Relaxed structures: Sc3Ti3FeBi2

In Sc3Ti3FeBi2, a fraction x of the Bi atoms was replaced by Sb. Every composition used one cell of 9 atoms with 2 of these sites, and the atoms and the lattice relaxed.

Sc3Ti3FeBi2 (P-62m), spin-polarized, relaxed in PBEsol (VASP):
{"group": "P-62m", "cell": {"a": 7.375, "c": 3.841}, "sites": [["Bi", "2d", "1/3", "2/3", 0.5], ["Fe", "1a", 0, 0, 0], ["Sc", "3f", 0, 0.3807, 0], ["Ti", "3g", 0, 0.7853, 0.5]]}

Sc3Ti3FeBi2 (P-62m), spin-polarized, relaxed in WC (GPAW) (doubtful):
{"group": "P-62m", "cell": {"a": 7.397, "c": 3.82}, "sites": [["Bi", "2d", "1/3", "2/3", 0.5], ["Fe", "1a", 0, 0, 0], ["Sc", "3f", 0, 0.3796, 0], ["Ti", "3g", 0, 0.7841, 0.5]]}

Sc3Ti3FeBi2 (P-62m), spin-polarized, relaxed in LDA (Quantum ESPRESSO) (doubtful):
{"group": "P-62m", "cell": {"a": 7.33, "c": 3.751}, "sites": [["Bi", "2d", "1/3", "2/3", 0.5], ["Fe", "1a", 0, 0, 0], ["Sc", "3f", 0, 0.3784, 0], ["Ti", "3g", 0, 0.7838, 0.5]]}

Sc3Ti3FeBi2 (P-62m), spin-polarized, relaxed in MS0 (VASP) (doubtful):
{"group": "P-62m", "cell": {"a": 7.424, "c": 3.923}, "sites": [["Bi", "2d", "1/3", "2/3", 0.5], ["Fe", "1a", 0, 0, 0], ["Sc", "3f", 0, 0.3872, 0], ["Ti", "3g", 0, 0.784, 0.5]]}

Sc3Ti3FeBi2 (P-62m), spin-polarized, relaxed in TPSS (VASP):
{"group": "P-62m", "cell": {"a": 7.425, "c": 3.89}, "sites": [["Bi", "2d", "1/3", "2/3", 0.5], ["Fe", "1a", 0, 0, 0], ["Sc", "3f", 0, 0.3816, 0], ["Ti", "3g", 0, 0.7853, 0.5]]}

Sc3Ti3FeBiSb (P-6), spin-polarized, relaxed in LDA (Quantum ESPRESSO) (doubtful):
{"group": "P-6", "cell": {"a": 7.273, "c": 3.723}, "sites": [["Bi", "1f", "2/3", "1/3", 0.5], ["Fe", "1a", 0, 0, 0], ["Sb", "1d", "1/3", "2/3", 0.5], ["Sc", "3j", 0.0068, 0.3876, 0], ["Ti", "3k", 0.0025, 0.7821, 0.5]]}

Sc3Ti3FeBiSb (P-6), spin-polarized, relaxed in MS0 (VASP) (doubtful):
{"group": "P-6", "cell": {"a": 7.365, "c": 3.905}, "sites": [["Bi", "1f", "2/3", "1/3", 0.5], ["Fe", "1a", 0, 0, 0], ["Sb", "1d", "1/3", "2/3", 0.5], ["Sc", "3j", 0.0054, 0.3946, 0], ["Ti", "3k", 0.0033, 0.7831, 0.5]]}

Sc3Ti3FeSb2 (P-62m), spin-polarized, relaxed in TPSS (VASP):
{"group": "P-62m", "cell": {"a": 7.302, "c": 3.843}, "sites": [["Fe", "1a", 0, 0, 0], ["Sb", "2d", "1/3", "2/3", 0.5], ["Sc", "3f", 0, 0.3913, 0], ["Ti", "3g", 0, 0.78, 0.5]]}
